Relaxed structures: Bi

Films of Bi with (11-20) faces were cut to different thicknesses. Each has the bulk's composition, and bare surfaces. The in-plane lattice was held at the bulk's, and all atoms relaxed.

The (11-20) surface of Bi (R-3m), 9.0 Å film, relaxed in PBEsol (Quantum ESPRESSO):
8
Lattice="6.5095 0.004 0 -0.2087 4.6705 0 0 0 19.7863" pbc="T T F"
Bi 1.738 0.06 6.615
Bi 4.563 4.615 6.615
Bi 4.876 2.264 8.578
Bi 1.425 2.41 8.578
Bi 4.784 0.077 11.209
Bi 1.517 4.597 11.209
Bi 1.412 2.277 13.171
Bi 4.889 2.397 13.171
